Relaxed structures: RhCo4

Films of RhCo4 were cut with (001) or (101) faces. Each has the bulk's composition, and bare surfaces. Indices refer to the conventional cell of the ordered crystal (I4/mmm). On the cubic axes of the simpler crystal in which Co and Rh aren't told apart, (001) is of the type {100} and (101) is of the type {551}. The in-plane lattice was held at the bulk's, and all atoms relaxed.

The (001) surface of RhCo4 (I4/mmm), 8.7 Å film, spin-polarized, relaxed in PBEsol:
5
Lattice="2.5405 0 0 0 2.5405 0 0 0 19.993" pbc="T T F"
Co 1.27 1.27 6.558
Co 0 0 8.117
Rh 1.27 1.27 9.996
Co 0 0 11.876
Co 1.27 1.27 13.435

The (001) surface of RhCo4 (I4/mmm), 8.7 Å film, spin-polarized, relaxed in r2SCAN:
5
Lattice="2.575 0 0 0 2.575 0 0 0 19.993" pbc="T T F"
Co 1.288 1.288 6.488
Co 0 0 8.122
Rh 1.288 1.288 9.996
Co 0 0 11.871
Co 1.288 1.288 13.505

The (101) surface of RhCo4 (I4/mmm), 10.1 Å film, spin-polarized, relaxed in PBEsol:
20
Lattice="2.5405 0 0 -1.2703 8.7465 0 0 0 22.5141" pbc="T T F"
Co 1.27 1.651 6.687
Co 1.27 4.912 7.167
Rh 1.27 8.35 7.395
Co 0 3.106 8.021
Co 0 6.375 8.496
Co 1.27 1.23 8.976
Co 1.27 4.561 9.528
Rh 1.27 8.01 9.99
Co 0 2.711 10.505
Co 0 5.999 10.994
Co 1.27 0.903 11.52
Co 1.27 4.191 12.009
Rh 1.27 7.638 12.524
Co 0 2.341 12.987
Co 0 5.672 13.538
Co 1.27 0.527 14.018
Co 1.27 3.796 14.493
Rh 1.27 7.299 15.119
Co 0 1.99 15.347
Co 0 5.251 15.827

The (101) surface of RhCo4 (I4/mmm), 10.1 Å film, spin-polarized, relaxed in r2SCAN:
20
Lattice="2.575 0 0 -1.2875 8.8444 0 0 0 22.5141" pbc="T T F"
Co 1.288 1.684 6.671
Co 1.287 4.951 7.164
Rh 1.288 8.455 7.359
Co 0 3.145 7.994
Co 0 6.461 8.46
Co 1.288 1.225 8.954
Co 1.288 4.615 9.515
Rh 1.287 8.095 9.973
Co 0 2.749 10.495
Co 0 6.081 11.001
Co 1.288 0.898 11.513
Co 1.288 4.23 12.019
Rh 1.288 7.728 12.542
Co 0 2.364 12.999
Co 0 5.754 13.56
Co 1.288 0.518 14.054
Co 1.288 3.834 14.52
Rh 1.287 7.368 15.155
Co 0 2.028 15.35
Co 0 5.295 15.843
